Computed properties of Ag2CuRu (P3m1)

This crystal was built from Ag2CuAl (P3m1; itself made from Ag by substitution) by replacing Al by Ru.

Method
The geometry is from PBEsol (420 eV cutoff) under symmetry constraints. Values from the machine-learned potential PET-OMat-S follow a separate relaxation.

Computing times, on virtual CPUs of a shared Intel Xeon (Granite Rapids) server
Method | k-points | One run
PBEsol | 15×15×4 | 45 s on 1 CPU
r2SCAN | 15×15×4 | 73 s on 1 CPU
PET-OMat-S | n/a | under 1 s on 1 CPU
One run is the wall time to compute the 4-atom cell from scratch, at fixed geometry with those k-points, plus any analysis of its bands, orbitals and charges, which differs between methods.

The plasma energy is the unscreened one, from the bands' slopes on the Fermi surface, which was sampled on a fine grid of its own, and not on the k-mesh. It is not the plasmon's energy, which is shifted by transitions between bands. Among metals that have been measured, Drude fits to optical data mostly come within 10% of such values for simple and noble metals. They are up to about 40% lower for transition metals and their compounds, and lower still for strongly correlated ones. The mean over directions is a root mean square. The product ρλ of resistivity and mean free path follows from the Fermi surface alone, which was sampled on a fine grid of its own, and not on the k-mesh. It assumes one mean free path λ for all electrons, and gives neither ρ nor λ by itself. The smaller it is, the less resistivity a thin film's or wire's surfaces add. As a guide to real films it is rough: among metals that have been measured, fits to resistivity against thickness match it for some, and are larger for most, at times tenfold. The mean over directions is a harmonic one, and can be far from the value in any one direction: here the values in the basal plane and along c differ by a factor of up to 1.7.

Structure
The crystal is trigonal (P3m1). Its primitive cell in fractional coordinates:
a, b, c = 2.721, 2.721, 9.06 Å; α, β, γ = 90°, 90°, 120°
Ru 0 0 0.0166
Cu 0.3333 0.6667 0.2421
Ag 0 0 0.4855
Ag 0.6667 0.3333 0.7558

Properties
Method | Formation energy (eV/atom) | Volume per atom (Å³) | Drude plasma energy (mean over directions), in eV | Resistivity times mean free path, ρλ (mean over directions), in 10⁻¹⁶ Ω m²
PBEsol | 0.289 | 14.52 | 5.98 | 8.37
PET-OMat-S | 0.275 | 15.24 | n/a | n/a

It has no band gap in PBEsol, and the states at the Fermi level are mainly Ru d.

Stability
At 0 K, PET-OMat-S finds no imaginary vibration in a supercell of 64 atoms. In PBEsol it is unstable against its elements.